Relaxed structures: Ru2Co3

Films of Ru2Co3 with (100) faces were cut to different thicknesses. Each has the bulk's composition, and bare surfaces. Indices refer to the conventional cell of the ordered crystal (C2/m). On the cubic axes of the simpler crystal in which Co and Ru aren't told apart, (100) is of the type {211}. The in-plane lattice was held at the bulk's, and all atoms relaxed.

Ru2Co3 (C2/m), spin-polarized, relaxed in PBEsol:
{"group": "C2/m", "cell": {"a": 8.327, "b": 2.553, "c": 6.173, "beta": 119.65}, "sites": [["Co", "2b", 0, 0.5, 0], ["Co", "4i", 0.0996, 0, 0.3928], ["Ru", "4i", 0.1967, 0.5, 0.791]]}

The (100) surface of Ru2Co3 (C2/m), 3.6 Å film, spin-polarized, relaxed in r2SCAN:
5
Lattice="6.3314 0 0 0 2.6328 0 0 0 15.8476" pbc="T T F"
Ru 6.192 0 6.611
Co 4.085 1.316 7.195
Co 2.11 0 7.924
Co 0.135 1.316 8.653
Ru 4.36 0 9.237

The (100) surface of Ru2Co3 (C2/m), 3.6 Å film, spin-polarized, relaxed in PBEsol:
5
Lattice="6.1734 0 0 0 2.553 0 0 0 15.8476" pbc="T T F"
Ru 6.166 0 6.552
Co 4.143 1.276 7.244
Co 2.057 0 7.924
Co 6.145 1.276 8.604
Ru 4.122 0 9.296

The (100) surface of Ru2Co3 (C2/m), 7.2 Å film, spin-polarized, relaxed in r2SCAN:
10
Lattice="6.3314 0 0 0 2.6328 0 0 0 19.4667" pbc="T T F"
Ru 5.984 0 6.585
Co 3.962 1.316 7.308
Co 1.923 0 7.766
Co 0.024 1.316 8.665
Ru 4.235 0 9.421
Ru 2.095 1.316 10.046
Co 6.306 0 10.802
Co 4.406 1.316 11.7
Co 2.368 0 12.159
Ru 0.346 1.316 12.881

The (100) surface of Ru2Co3 (C2/m), 7.2 Å film, spin-polarized, relaxed in PBEsol:
10
Lattice="6.1734 0 0 0 2.553 0 0 0 19.4667" pbc="T T F"
Ru 6.131 0 6.549
Co 4.144 1.276 7.289
Co 2.058 0 7.842
Co 0.045 1.276 8.623
Ru 4.136 0 9.407
Ru 2.036 1.276 10.06
Co 6.127 0 10.843
Co 4.114 1.276 11.625
Co 2.027 0 12.178
Ru 0.041 1.276 12.917

The (100) surface of Ru2Co3 (C2/m), 10.9 Å film, spin-polarized, relaxed in r2SCAN:
15
Lattice="6.3314 0 0 0 2.6328 0 0 0 23.0858" pbc="T T F"
Ru 6.021 0 6.561
Co 3.986 1.316 7.175
Co 1.939 0 7.778
Co 6.323 1.316 8.648
Ru 4.172 0 9.291
Ru 2.057 1.316 10.075
Co 6.259 0 10.801
Co 4.22 1.316 11.543
Co 2.181 0 12.285
Ru 0.051 1.316 13.01
Ru 4.268 0 13.795
Co 2.117 1.316 14.438
Co 0.169 0 15.308
Co 4.453 1.316 15.911
Ru 2.419 0 16.525

The (100) surface of Ru2Co3 (C2/m), 10.9 Å film, spin-polarized, relaxed in PBEsol (doubtful):
15
Lattice="6.1734 0 0 0 2.553 0 0 0 23.0858" pbc="T T F"
Ru 6.135 0 6.56
Co 4.119 1.276 7.262
Co 2.057 0 7.861
Co 0.049 1.276 8.629
Ru 4.153 0 9.368
Ru 2.027 1.276 10.095
Co 6.135 0 10.85
Co 4.115 1.276 11.543
Co 2.094 0 12.235
Ru 0.028 1.276 12.991
Ru 4.076 0 13.718
Co 2.007 1.276 14.457
Co 6.172 0 15.225
Co 4.11 1.276 15.824
Ru 2.094 0 16.525
